Relaxed structures: W3MoS4Te4

One point defect at a time was put into W3MoS4Te4: Te vacancy (site 2 of 4); Te vacancy (site 3 of 4); Mo interstitial. The perfect cell has 36 atoms. Its lattice was held, and the atoms relaxed.

W3MoS4Te4 (P3m1), relaxed in rev-vdW-DF2 (VASP):
{"group": "P3m1", "cell": {"a": 3.344, "c": 26.491}, "sites": [["Mo", "1b", "1/3", "2/3", 0.6267], ["S", "1b", "1/3", "2/3", 0.8208], ["S", "1b", "1/3", "2/3", 0.9355], ["S", "1c", "2/3", "1/3", 0.0489], ["S", "1c", "2/3", "1/3", 0.5708], ["Te", "1b", "1/3", "2/3", 0.3073], ["Te", "1b", "1/3", "2/3", 0.451], ["Te", "1c", "2/3", "1/3", 0.1777], ["Te", "1c", "2/3", "1/3", 0.699], ["W", "1b", "1/3", "2/3", 0.105], ["W", "1c", "2/3", "1/3", 0.3791], ["W", "1c", "2/3", "1/3", 0.8781]]}

A neutral Te vacancy (site 2 of 4) in W3MoS4Te4 (P3m1), 36-atom cell, relaxed in rev-vdW-DF2 (VASP):
{"group": "P31m", "cell": {"a": 5.791, "c": 26.491}, "sites": [["Mo", "1a", 0, 0, 0.374], ["Mo", "2b", "1/3", "2/3", 0.3741], ["S", "1a", 0, 0, 0.0652], ["S", "1a", 0, 0, 0.18], ["S", "2b", "1/3", "2/3", 0.0652], ["S", "2b", "1/3", "2/3", 0.18], ["S", "3c", 0, 0.667, 0.4299], ["S", "3c", 0, 0.6671, 0.9514], ["Te", "1a", 0, 0, 0.6982], ["Te", "2b", "1/3", "2/3", 0.5487], ["Te", "2b", "1/3", "2/3", 0.6861], ["Te", "3c", 0, 0.6655, 0.8226], ["Te", "3c", 0, 0.6666, 0.3017], ["W", "1a", 0, 0, 0.895], ["W", "2b", "1/3", "2/3", 0.8953], ["W", "3c", 0, 0.6667, 0.1226], ["W", "3c", 0, 0.7037, 0.6188]]}

A neutral Te vacancy (site 3 of 4) in W3MoS4Te4 (P3m1), 36-atom cell, relaxed in rev-vdW-DF2 (VASP):
{"group": "P31m", "cell": {"a": 5.791, "c": 26.491}, "sites": [["Mo", "3c", 0, 0.3333, 0.3737], ["S", "1a", 0, 0, 0.4296], ["S", "1a", 0, 0, 0.9527], ["S", "2b", "1/3", "2/3", 0.4296], ["S", "2b", "1/3", "2/3", 0.9488], ["S", "3c", 0, 0.3333, 0.1794], ["S", "3c", 0, 0.3335, 0.0647], ["Te", "1a", 0, 0, 0.3014], ["Te", "2b", "1/3", "2/3", 0.3014], ["Te", "2b", "1/3", "2/3", 0.8219], ["Te", "3c", 0, 0.3322, 0.6932], ["Te", "3c", 0, 0.3337, 0.5494], ["W", "1a", 0, 0, 0.1221], ["W", "1a", 0, 0, 0.6212], ["W", "2b", "1/3", "2/3", 0.1221], ["W", "2b", "1/3", "2/3", 0.6215], ["W", "3c", 0, 0.3157, 0.8939]]}

A neutral Mo interstitial in W3MoS4Te4 (P3m1), 36-atom cell, spin-polarized, relaxed in rev-vdW-DF2 (VASP):
37
Lattice="5.0155 2.8957 0 0 -5.7914 0 0 0 -26.4906" pbc="T T T"
S 4.227 -2.403 -25.258
S 2.523 0.437 -25.258
S 0.92 -2.462 -25.247
W 0.88 -4.372 -23.771
W 2.554 -1.472 -23.771
W 4.226 1.421 -23.79
Te 4.222 -2.459 -21.82
Te 0.859 -2.427 -21.82
Te 2.569 0.469 -21.82
Te 0.062 -3.897 -18.247
Te 1.735 -1.001 -18.247
Te 3.405 1.895 -18.241
W 0.06 -1.965 -16.349
W 3.402 -1.962 -16.348
W 1.728 0.93 -16.348
Te 0.054 -3.892 -14.441
Te 1.725 -0.997 -14.441
Te 3.398 1.899 -14.444
S 1.567 -4.765 -11.323
S 3.238 -1.87 -11.323
S 4.91 1.026 -11.324
Mo 3.235 -3.798 -9.845
Mo 1.563 -0.903 -9.846
Mo 4.907 -0.902 -9.846
Te 1.56 -4.762 -7.932
Te 3.232 -1.865 -7.932
Te 4.903 1.03 -7.933
S 2.619 -3.443 -4.669
S 0.911 -0.548 -4.667
S 4.274 -0.515 -4.667
W 0.927 -4.398 -3.172
W 2.601 -1.499 -3.172
W 4.269 1.396 -3.129
S 2.565 -3.412 -1.645
S 4.267 -0.564 -1.633
S 0.95 -0.518 -1.633
Mo 4.247 1.409 -0.195
